Computed properties of BaAu2Sn (R-3m)

The starting structure is a calculated one from the Alexandria database (agm001940199).

Method
The geometry is from r2SCAN (our DFT code, 500 eV cutoff) under symmetry constraints. Values from the hybrid HSE06 (our DFT code) follow a separate relaxation.

Computing times, on virtual CPUs of a shared AMD EPYC server
Method | k-points | One run
r2SCAN (our DFT code) | 10×10×10 | 67 s on 1 CPU
MS-PBEl (VASP) | 10×10×10 | not given
r2SCAN+SOC (our DFT code) | 10×10×10 | 56 s on 2 CPUs
HSE06 (our DFT code) | 8×8×8 | 43 s on 6 CPUs
One run is the wall time to compute the 4-atom cell from scratch, at fixed geometry with those k-points, plus any analysis of its bands, orbitals and charges, which differs between methods.

The plasma energy is the unscreened one, from the bands' slopes on the Fermi surface, which was sampled on a fine grid of its own, and not on the k-mesh. It is not the plasmon's energy, which is shifted by transitions between bands. Among metals that have been measured, Drude fits to optical data mostly come within 10% of such values for simple and noble metals. They are up to about 40% lower for transition metals and their compounds, and lower still for strongly correlated ones. The mean over directions is a root mean square, and can be far from the value in any one direction: here the values in the basal plane and along c differ by a factor of up to 4.0. Spin-orbit coupling can matter with Au: in tests on metals with 5d elements, it lowered the plasma energy by 5% typically and 17% at most. The product ρλ of resistivity and mean free path follows from the Fermi surface alone, which was sampled on a fine grid of its own, and not on the k-mesh. It assumes one mean free path λ for all electrons, and gives neither ρ nor λ by itself. The smaller it is, the less resistivity a thin film's or wire's surfaces add. As a guide to real films it is rough: among metals that have been measured, fits to resistivity against thickness match it for some, and are larger for most, at times tenfold. The mean over directions is a harmonic one, and can be far from the value in any one direction: here the values in the basal plane and along c differ more than tenfold. Spin-orbit coupling can matter with Au: in tests on W and Pt, it raised ρλ by 10 to 25%. HSE06 tends to make a metal's bands too wide and its moments too large, so a GGA is often nearer to measurement.

Structure
The crystal is trigonal (R-3m). Its primitive cell in fractional coordinates:
a, b, c = 4.755, 4.755, 6.329 Å; α, β, γ = 112.07°, 90°, 60°
Sn 0.5 0 0.5
Ba 0 0 0
Au 0.2093 0.5814 0.3721
Au 0.7907 0.4186 0.6279

Properties
Property | r2SCAN | HSE06
Formation energy (eV/atom) | −0.614 | −0.566
Volume per atom (Å³) | 27.91 | 28.18
Drude plasma energy (mean over directions), in eV | 5.25 | n/a
Resistivity times mean free path, ρλ (mean over directions), in 10⁻¹⁶ Ω m² | 17.1 | n/a

It has no band gap in r2SCAN. It has none in HSE06 either.

Stability
At 0 K, HSE06 finds no imaginary vibration at the zone centre.